Relaxed structures: Ti2CO

The amount of Hf in Ti2CO was varied, by putting it in place of one Ti atom in cells of 28, 16 and 8 atoms. In each cell the atoms and the lattice relaxed.

Hf substituting for Ti in Ti2CO (R-3m), 7.14% Hf, relaxed in PBEsol (VASP):
{"group": "R3", "cell": {"a": 8.001, "c": 15.1}, "sites": [["C", "3a", 0, 0, 0.4985], ["C", "9b", 0.0484, 0.8062, 0.1658], ["C", "9b", 0.1423, 0.4292, 0.4998], ["Hf", "3a", 0, 0, 0.2491], ["O", "3a", 0, 0, 0.9996], ["O", "9b", 0.047, 0.8096, 0.6665], ["O", "9b", 0.1384, 0.4217, 0.001], ["Ti", "3a", 0, 0, 0.7567], ["Ti", "9b", 0.0445, 0.8104, 0.9088], ["Ti", "9b", 0.0506, 0.8103, 0.4243], ["Ti", "9b", 0.1418, 0.4273, 0.7571], ["Ti", "9b", 0.1449, 0.4327, 0.2421]]}

Hf substituting for Ti in Ti2CO (R-3m), 12.5% Hf, relaxed in PBEsol (VASP):
{"group": "R3m", "cell": {"a": 6.075, "c": 15.155}, "sites": [["C", "3a", 0, 0, 0.5005], ["C", "9b", 0.1691, 0.3383, 0.8347], ["Hf", "3a", 0, 0, 0.7512], ["O", "3a", 0, 0, 0.0001], ["O", "9b", 0.0062, 0.5031, 0.9992], ["Ti", "3a", 0, 0, 0.2439], ["Ti", "9b", 0.0014, 0.5007, 0.7587], ["Ti", "9b", 0.1676, 0.3351, 0.5755]]}

Hf substituting for Ti in Ti2CO (R-3m), 25% Hf, relaxed in PBEsol (VASP):
8
Lattice="-1.5345 2.6578 0 1.5345 2.6578 0 0 -1.7718 -10.1543" pbc="T T T"
Ti 0 1.772 -8.845
C 0 0 -7.728
Hf 0 3.544 -6.437
O 0 1.772 -5.012
Ti 0 0 -3.613
C 0 3.544 -2.501
Ti 0 1.772 -1.369
O 0 0 -0.035
